PbBeZnSe3 (P3m1)

PbBeZnSe3 was derived from PbCdZnSe3 (P3m1; itself made from CdSe by substitution) by replacing Cd by Be.

Structure relaxed by HSE06 in the program VASP. Also run on that structure: GLLB-SC (GPAW). Relaxed separately: r2SCAN (VASP) and the machine-learned potential PET-OMat-S.

Computing times, on virtual CPUs of a shared Intel Xeon server
Method | k-points | One run
HSE06 (VASP) | 5×5×2 | not given
r2SCAN (VASP) | 7×7×2 | not given
GLLB-SC (GPAW) | 7×7×2 | 36 s on 2 CPUs
TASK (GPAW) | 7×7×2 | 71 s on 2 CPUs
B3LYP (VASP) | 4×4×1 | not given
PET-OMat-S | n/a | under 1 s on 1 CPU
One run is the wall time to compute the 6-atom cell from scratch, at fixed geometry with those k-points, plus any analysis of its bands, orbitals and charges, which differs between methods. Semilocal runs correct the energies, forces and stresses of HSE06 (VASP) for a coarse k-mesh, and a single run's time leaves them out.

A machine-learned potential finds that this structure, once disturbed, distorts and gains at least 47 meV per atom. Spin-orbit coupling is left out of the properties listed below, though the crystal holds Pb. The HSE06 k-mesh is coarse, which can put its gap about 0.05 eV off.

Band gap (eV): HSE06 gives 0.87, r2SCAN gives 0.42, GLLB-SC gives 1.21
Formation energy (eV/atom): HSE06 gives −0.614, r2SCAN gives −0.634, PET-OMat-S gives −0.525
Volume per atom (Å³): HSE06 gives 25.02, r2SCAN gives 24.94, PET-OMat-S gives 25.50
Harmonic-mean electron mass (m_e): r2SCAN gives 0.584, GLLB-SC gives 0.621
Harmonic-mean hole mass (m_e): r2SCAN gives 0.44, GLLB-SC gives 0.46

In HSE06 the gap is indirect; the valence edge is mainly Se p.

At 0 K, PET-OMat-S finds it unstable against strain.

The crystal is trigonal (P3m1). Its primitive cell in extended XYZ format, in Å:
6
Lattice="3.9278 0 0 -1.9639 3.4016 0 0 0 11.238" pbc="T T T"
Zn 0 2.268 7.101
Se 1.964 1.134 1.679
Se 0 2.268 4.54
Se 0 0 7.949
Be 1.964 1.134 3.988
Pb 0 0 0.029

Be has 4 Se at 2.31 to 2.33 Å; Zn has 4 Se at 2.42 to 2.56 Å; Pb has 4 Se at 2.80 to 3.32 Å.